Relaxed structures: Ag3PS4

In Ag3PS4, one Ag atom in 12 (site 1 of 2) was replaced by Ga or Nb. All runs used one cell of 32 atoms, in which the atoms and the lattice relaxed.

Ga substituting for Ag (site 1 of 2) in Ag3PS4 (Pmn21), 1 in 12, relaxed in HSE06:
32
Lattice="0 6.6745 6.4541 0 -6.6452 6.4242 8.4333 -0.0147 -6.4392" pbc="T T T"
Ag 4.924 0.688 -2.979
S 6.162 -2.064 -0.468
S 4.309 0.732 -0.516
Ag 6.236 -4.621 0.081
P 4.379 -1.224 0.146
Ag 6.338 2.028 0.365
S 4.271 -1.343 2.2
S 4.162 5.317 2.215
S 6.741 -4.394 2.634
S 0 -0.602 2.587
S 1.692 2.266 2.649
S 6.691 2.162 2.841
P 0 1.319 3.333
Ag 1.987 -1.998 3.394
Ag 6.447 4.662 3.409
Ag 6.402 -1.905 3.483
Ag 3.509 0.703 3.46
Ag 2.032 4.755 3.498
S 0 1.463 5.388
S 0 -5.44 5.485
S 5.661 -2.228 5.867
S 4.125 0.746 5.924
S 2.772 4.432 5.882
S 2.272 -2.05 5.971
Ga 0 5.269 6.211
Ag 2.197 -4.607 6.52
P 4.054 -1.209 6.585
Ag 0 -0.789 6.597
Ag 2.095 2.043 6.805
S 0 -0.643 9.163
S 1.743 2.177 9.28
P 0 1.305 9.87

Ga substituting for Ag (site 1 of 2) in Ag3PS4 (Pmn21), 1 in 12, relaxed in PBEsol:
32
Lattice="0 6.5091 6.3336 0 -6.4987 6.3229 8.191 -0.0052 -6.3282" pbc="T T T"
Ag 4.744 0.673 -2.925
S 6.064 -2.033 -0.516
S 4.194 0.792 -0.516
Ag 6.084 -4.5 0.097
P 4.289 -1.174 0.153
Ag 6.192 1.984 0.401
S 4.218 -1.326 2.219
S 3.973 5.178 2.224
S 0 -0.649 2.42
S 6.483 -4.273 2.57
S 1.708 2.231 2.575
S 6.42 2.129 2.824
P 0 1.265 3.241
Ag 1.957 -1.906 3.295
Ag 6.234 4.598 3.3
Ag 3.447 0.679 3.404
Ag 6.302 -1.898 3.51
Ag 1.889 4.606 3.515
S 0 1.455 5.311
S 0 -5.411 5.452
S 5.552 -2.19 5.813
S 2.127 -2.028 5.812
S 3.997 0.797 5.813
S 2.639 4.314 5.818
Ga 0 5.012 6.028
Ag 2.107 -4.495 6.425
Ag 0 -0.768 6.421
P 3.902 -1.169 6.481
Ag 1.999 1.989 6.729
S 0 -0.669 8.915
S 1.771 2.134 9.153
P 0 1.26 9.708

Ga substituting for Ag (site 1 of 2) in Ag3PS4 (Pmn21), 1 in 12, relaxed in r2SCAN:
32
Lattice="0 6.6264 6.4375 0 -6.5863 6.3964 8.3238 -0.02 -6.417" pbc="T T T"
Ag 4.822 0.696 -2.998
S 6.124 -2.066 -0.5
S 4.269 0.744 -0.528
Ag 6.15 -4.598 0.082
P 4.347 -1.215 0.143
Ag 6.289 1.982 0.417
S 4.266 -1.335 2.202
S 4.058 5.272 2.223
S 0 -0.593 2.503
S 6.627 -4.322 2.6
S 1.697 2.284 2.621
S 6.571 2.167 2.873
P 0 1.325 3.293
Ag 1.98 -1.92 3.358
Ag 3.502 0.716 3.419
Ag 6.344 4.686 3.378
Ag 6.376 -1.881 3.544
Ag 1.948 4.725 3.564
S 0 1.464 5.355
S 0 -5.467 5.492
S 5.594 -2.229 5.871
S 2.2 -2.046 5.917
S 4.055 0.764 5.889
S 2.73 4.377 5.892
Ga 0 5.167 6.202
Ag 2.174 -4.578 6.499
Ag 0 -0.788 6.525
P 3.976 -1.195 6.56
Ag 2.035 2.002 6.834
S 0 -0.625 9.072
S 1.753 2.187 9.29
P 0 1.299 9.855

Nb substituting for Ag (site 1 of 2) in Ag3PS4 (Pmn21), 1 in 12, relaxed in HSE06:
32
Lattice="0 7.1702 6.6523 0 -7.1695 6.6524 7.6297 -0.0003 -6.6523" pbc="T T T"
S 3.891 0.659 -0.671
S 5.418 -2.367 -0.508
Ag 5.92 2.39 0.143
P 3.883 -1.189 0.182
Ag 5.346 -5.029 0.577
Ag 2.284 2.141 0.577
S 3.82 -1.167 2.207
S 0 -1.654 2.447
S 5.922 2.306 2.622
S 5.934 -4.47 2.95
S 1.695 2.7 2.95
Ag 3.9 -5.971 3.32
Ag 3.73 1.199 3.32
P 0 1.46 3.266
Ag 2.177 -2.599 3.629
Ag 6.04 -2.005 3.572
Ag 5.453 4.57 3.629
Ag 1.59 5.165 3.572
S 0 1.29 5.383
S 3.739 0.659 5.981
S 2.212 -2.366 6.145
S 5.479 -2.248 6.097
S 2.151 4.922 6.097
Ag 0 -0.961 6.561
S 0 -6.429 6.738
P 3.747 -1.189 6.834
Ag 1.71 2.391 6.796
Nb 0 5.746 6.939
S 3.809 -1.167 8.859
S 0 -0.466 9.122
S 1.708 2.306 9.274
P 0 1.384 10.142

Nb substituting for Ag (site 1 of 2) in Ag3PS4 (Pmn21), 1 in 12, relaxed in PBEsol:
32
Lattice="0 6.8552 6.4185 0 -6.9596 6.5322 7.5339 0.0522 -6.4753" pbc="T T T"
S 3.942 0.709 -0.655
S 5.432 -2.363 -0.504
Ag 5.991 2.326 0.085
P 3.911 -1.148 0.221
Ag 2.253 2.102 0.444
Ag 5.281 -4.805 0.501
S 3.668 5.741 2.207
S 3.866 -1.166 2.264
S 0 -1.547 2.415
S 5.821 2.222 2.523
S 1.705 2.574 2.818
S 5.829 -4.333 2.875
P 0 1.3 3.01
Ag 3.85 -5.755 3.321
Ag 3.683 1.152 3.264
Ag 2.111 -2.427 3.515
Ag 5.422 4.48 3.458
Ag 6.027 -1.933 3.626
Ag 1.507 4.975 3.569
S 0 1.038 5.149
S 3.592 0.657 5.821
S 2.166 4.63 5.896
S 2.102 -2.415 5.971
S 5.368 -2.278 5.953
Ag 0 -1.107 6.409
Ag 1.543 2.274 6.561
Nb 0 5.437 6.627
S 0 -6.162 6.703
P 3.623 -1.201 6.696
S 0 -0.564 8.869
S 1.713 2.169 8.999
P 0 1.289 9.917

Nb substituting for Ag (site 1 of 2) in Ag3PS4 (Pmn21), 1 in 12, relaxed in r2SCAN:
32
Lattice="0 7.0764 6.5692 0 -7.124 6.6214 7.585 0.0238 -6.5953" pbc="T T T"
S 3.927 0.648 -0.678
S 5.423 -2.406 -0.49
Ag 5.965 2.383 0.113
P 3.905 -1.192 0.204
Ag 2.293 2.107 0.529
Ag 5.292 -4.993 0.555
S 3.841 -1.168 2.233
S 0 -1.622 2.456
S 5.868 2.293 2.584
S 5.892 -4.402 2.927
S 1.693 2.698 2.901
P 0 1.435 3.173
Ag 3.901 -5.901 3.309
Ag 3.684 1.199 3.283
Ag 2.15 -2.534 3.607
Ag 6.054 -1.949 3.64
Ag 5.436 4.566 3.581
Ag 1.531 5.151 3.614
S 0 1.162 5.289
S 3.658 0.624 5.918
S 2.154 4.812 6.031
S 2.162 -2.43 6.105
S 5.431 -2.289 6.057
Ag 0 -1.068 6.491
S 0 -6.361 6.708
Ag 1.62 2.36 6.708
P 3.68 -1.216 6.799
Nb 0 5.648 6.835
S 3.744 -1.192 8.828
S 0 -0.491 9.018
S 1.717 2.269 9.179
P 0 1.361 10.055

Nb substituting for Ag (site 1 of 2) in Ag3PS4 (Pmn21), 1 in 12, relaxed in r2SCAN+D3(BJ):
32
Lattice="0 6.9779 6.4798 0 -7.0745 6.5848 7.5288 0.0483 -6.5323" pbc="T T T"
S 3.915 0.627 -0.68
S 5.402 -2.419 -0.47
Ag 5.943 2.321 0.086
P 3.889 -1.2 0.219
Ag 5.243 -4.92 0.533
Ag 2.286 2.106 0.48
S 3.83 -1.158 2.242
S 0 -1.573 2.443
S 5.821 2.279 2.547
S 5.846 -4.351 2.909
S 1.682 2.676 2.856
P 0 1.402 3.083
Ag 3.872 -5.825 3.313
Ag 3.656 1.201 3.261
Ag 5.398 4.543 3.53
Ag 2.131 -2.483 3.582
Ag 1.513 5.116 3.601
Ag 6.016 -1.911 3.653
S 0 1.07 5.186
S 3.614 0.578 5.852
S 5.374 -2.326 6.019
S 2.155 4.7 5.966
S 2.127 -2.468 6.063
Ag 0 -1.117 6.444
Ag 1.586 2.273 6.618
S 0 -6.309 6.664
Nb 0 5.55 6.728
P 3.639 -1.248 6.752
S 3.699 -1.207 8.775
S 0 -0.507 8.941
S 1.707 2.231 9.08
P 0 1.343 9.973
